Relaxed structures: ZrPt2NiSi4

A uniaxial stress strained ZrPt2NiSi4 along [001]. Positive strain is tensile. Indices refer to the conventional cell of the ordered crystal (Pm). The atoms and the rest of the lattice relaxed, so that the only stress is the imposed one.

ZrPt2NiSi4 (Pm), relaxed in PBE (SIESTA):
{"group": "Pm", "cell": {"a": 5.69, "b": 3.589, "c": 6.167, "beta": 90.17}, "sites": [["Ni", "1b", 0.0024, 0.5, 0.8218], ["Pt", "1a", 0.4965, 0, 0.2972], ["Pt", "1b", 0.4825, 0.5, 0.6874], ["Si", "1a", 0.1539, 0, 0.5999], ["Si", "1a", 0.6772, 0, 0.8902], ["Si", "1b", 0.3509, 0.5, 0.0647], ["Si", "1b", 0.8272, 0.5, 0.4579], ["Zr", "1a", 0.0093, 0, 0.1809]]}

ZrPt2NiSi4 (Pm), -2.4% uniaxial strain along [001], relaxed in PBEsol (VASP):
{"group": "Pm", "cell": {"a": 5.674, "b": 3.626, "c": 5.896, "beta": 90.28}, "sites": [["Ni", "1b", 0.0025, 0.5, 0.179], ["Pt", "1a", 0.5001, 0, 0.7005], ["Pt", "1b", 0.48, 0.5, 0.3162], ["Si", "1a", 0.1569, 0, 0.3906], ["Si", "1a", 0.6692, 0, 0.11], ["Si", "1b", 0.3524, 0.5, 0.9272], ["Si", "1b", 0.824, 0.5, 0.5497], ["Zr", "1a", 0.0149, 0, 0.8268]]}

ZrPt2NiSi4 (Pm), -2.4% uniaxial strain along [001], relaxed in PBE (SIESTA):
{"group": "Pm", "cell": {"a": 5.728, "b": 3.64, "c": 6.021, "beta": 90.22}, "sites": [["Ni", "1b", 0.0028, 0.5, 0.8221], ["Pt", "1a", 0.4983, 0, 0.2975], ["Pt", "1b", 0.4825, 0.5, 0.6844], ["Si", "1a", 0.1557, 0, 0.6071], ["Si", "1a", 0.6712, 0, 0.8908], ["Si", "1b", 0.3506, 0.5, 0.0678], ["Si", "1b", 0.826, 0.5, 0.4531], ["Zr", "1a", 0.0129, 0, 0.1772]]}

ZrPt2NiSi4 (Pm), -1.2% uniaxial strain along [001], relaxed in PBEsol (VASP):
{"group": "Pm", "cell": {"a": 5.656, "b": 3.599, "c": 5.969, "beta": 90.41}, "sites": [["Ni", "1b", 0.0019, 0.5, 0.1789], ["Pt", "1a", 0.4992, 0, 0.7006], ["Pt", "1b", 0.4799, 0.5, 0.3149], ["Si", "1a", 0.1562, 0, 0.3947], ["Si", "1a", 0.6718, 0, 0.1096], ["Si", "1b", 0.3528, 0.5, 0.9289], ["Si", "1b", 0.8249, 0.5, 0.547], ["Zr", "1a", 0.0133, 0, 0.8254]]}

ZrPt2NiSi4 (Pm), -1.2% uniaxial strain along [001], relaxed in PBE (SIESTA):
{"group": "Pm", "cell": {"a": 5.71, "b": 3.612, "c": 6.095, "beta": 90.16}, "sites": [["Ni", "1b", 0.0026, 0.5, 0.8222], ["Pt", "1a", 0.4974, 0, 0.2972], ["Pt", "1b", 0.4825, 0.5, 0.6858], ["Si", "1a", 0.1548, 0, 0.6033], ["Si", "1a", 0.674, 0, 0.8909], ["Si", "1b", 0.3507, 0.5, 0.0661], ["Si", "1b", 0.8268, 0.5, 0.4557], ["Zr", "1a", 0.0111, 0, 0.1789]]}

ZrPt2NiSi4 (Pm), +1.2% uniaxial strain along [001], relaxed in PBEsol (VASP):
{"group": "Pm", "cell": {"a": 5.62, "b": 3.55, "c": 6.114, "beta": 90.29}, "sites": [["Ni", "1b", 0.0018, 0.5, 0.1792], ["Pt", "1a", 0.4973, 0, 0.701], ["Pt", "1b", 0.4801, 0.5, 0.3122], ["Si", "1a", 0.1553, 0, 0.4009], ["Si", "1a", 0.678, 0, 0.1103], ["Si", "1b", 0.3527, 0.5, 0.9328], ["Si", "1b", 0.825, 0.5, 0.5427], ["Zr", "1a", 0.0097, 0, 0.8209]]}

ZrPt2NiSi4 (Pm), +1.2% uniaxial strain along [001], relaxed in PBE (SIESTA):
{"group": "Pm", "cell": {"a": 5.673, "b": 3.564, "c": 6.243, "beta": 90.2}, "sites": [["Ni", "1b", 0.0027, 0.5, 0.8211], ["Pt", "1a", 0.4951, 0, 0.2979], ["Pt", "1b", 0.4823, 0.5, 0.6893], ["Si", "1a", 0.1532, 0, 0.5966], ["Si", "1a", 0.6815, 0, 0.8887], ["Si", "1b", 0.3513, 0.5, 0.0637], ["Si", "1b", 0.8267, 0.5, 0.4599], ["Zr", "1a", 0.0072, 0, 0.1828]]}

ZrPt2NiSi4 (Pm), +2.4% uniaxial strain along [001], relaxed in PBEsol (VASP):
{"group": "Pm", "cell": {"a": 5.599, "b": 3.529, "c": 6.186, "beta": 90.12}, "sites": [["Ni", "1b", 0.0021, 0.5, 0.1797], ["Pt", "1a", 0.496, 0, 0.7006], ["Pt", "1b", 0.4803, 0.5, 0.3104], ["Si", "1a", 0.1546, 0, 0.4035], ["Si", "1a", 0.6821, 0, 0.1118], ["Si", "1b", 0.3528, 0.5, 0.9343], ["Si", "1b", 0.8243, 0.5, 0.5412], ["Zr", "1a", 0.0078, 0, 0.8184]]}

ZrPt2NiSi4 (Pm), +2.4% uniaxial strain along [001], relaxed in PBE (SIESTA):
{"group": "Pm", "cell": {"a": 5.653, "b": 3.543, "c": 6.317, "beta": 90.29}, "sites": [["Ni", "1b", 0.0038, 0.5, 0.8203], ["Pt", "1a", 0.4934, 0, 0.2988], ["Pt", "1b", 0.4823, 0.5, 0.6917], ["Si", "1a", 0.1524, 0, 0.5935], ["Si", "1a", 0.6861, 0, 0.8864], ["Si", "1b", 0.3517, 0.5, 0.0632], ["Si", "1b", 0.8258, 0.5, 0.4615], ["Zr", "1a", 0.0046, 0, 0.1847]]}

ZrPt2NiSi4 (Pm), +2.4% uniaxial strain along [001], other dimensions held, relaxed in PBEsol (VASP):
{"group": "Pm", "cell": {"a": 5.638, "b": 3.573, "c": 6.186, "beta": 90.41}, "sites": [["Ni", "1b", 0.0038, 0.5, 0.1815], ["Pt", "1a", 0.4951, 0, 0.7016], ["Pt", "1b", 0.4812, 0.5, 0.3086], ["Si", "1a", 0.1573, 0, 0.4027], ["Si", "1a", 0.6802, 0, 0.1114], ["Si", "1b", 0.352, 0.5, 0.9318], ["Si", "1b", 0.8225, 0.5, 0.5428], ["Zr", "1a", 0.0078, 0, 0.8197]]}

ZrPt2NiSi4 (Pm), +2.4% uniaxial strain along [001], other dimensions held, relaxed in PBE (SIESTA):
{"group": "Pm", "cell": {"a": 5.691, "b": 3.587, "c": 6.317, "beta": 90.15}, "sites": [["Ni", "1b", 0.005, 0.5, 0.819], ["Pt", "1a", 0.4925, 0, 0.2972], ["Pt", "1b", 0.4835, 0.5, 0.6931], ["Si", "1a", 0.1549, 0, 0.5949], ["Si", "1a", 0.6846, 0, 0.8867], ["Si", "1b", 0.3505, 0.5, 0.0649], ["Si", "1b", 0.8242, 0.5, 0.4599], ["Zr", "1a", 0.0048, 0, 0.1843]]}
